Ti2IrCu (P4/mmm)

Ti2IrCu was modelled from Ti2CoCu (P4/mmm; itself made from NiAl by substitution) by replacing Co by Ir.

The geometry is from PBEsol (VASP, 500 eV cutoff) under symmetry constraints. Values from the machine-learned potential PET-OMat-S follow a separate relaxation.

Computing times, on virtual CPUs of a shared server
Method | k-points | One run
PBEsol (VASP) | 12×12×6 | 76 s on 1 CPU
PET-OMat-S | n/a | under 1 s on 1 CPU
One run is the wall time to compute the 4-atom cell from scratch, at fixed geometry with those k-points, plus any analysis of its bands, orbitals and charges, which differs between methods.

A machine-learned potential finds that this structure, once disturbed, distorts and gains at least 6 meV per atom. The density of states is a broadened average over interpolated bands, and can be 20% or more from the value at the Fermi level itself. The Fermi velocity is from interpolated bands, which at times puts it 10 to 20% too low.

data_Ti2IrCu
_symmetry_space_group_name_H-M 'P4/mmm'
_symmetry_Int_Tables_number 123
_cell_length_a 2.981
_cell_length_b 2.981
_cell_length_c 6.406
_cell_angle_alpha 90
_cell_angle_beta 90
_cell_angle_gamma 90
loop_
_atom_site_label
_atom_site_fract_x
_atom_site_fract_y
_atom_site_fract_z
Ti1 0.5 0.5 0.2444
Ir1 0 0 0.5
Cu1 0 0 0

Property | PBEsol | PET-OMat-S
Formation energy (eV/atom) | −0.483 | −0.485
Volume per atom (Å³) | 14.23 | 14.72
Bulk modulus (GPa) | n/a | 169
Density of states at E_F (states/eV per atom) | 0.91 | n/a
Mean Fermi velocity (10⁵ m/s) | 2.1 | n/a

It has no band gap in PBEsol, and the states at the Fermi level are mainly Ti d.

At 0 K, PET-OMat-S finds it unstable, with imaginary vibration in a supercell of 16 atoms (down to 59i cm⁻¹).